Relaxed structures: CdSnO2

In CdSnO2, every Cd atom was replaced by Cu or Zn. Each began in the structure of CdSnO2, and the atoms and the lattice relaxed within its symmetry.

ZnSnO2 (P4/nmm), held on the lattice of CdSnO2, relaxed in PBE+D3(BJ) (VASP):
{"group": "P4/nmm", "origin": 2, "cell": {"a": 4.053, "c": 7.901}, "sites": [["O", "4f", 0.25, 0.75, 0.2075], ["Sn", "2c", 0.25, 0.25, 0.3432], ["Zn", "2c", 0.25, 0.25, 0.8452]]}
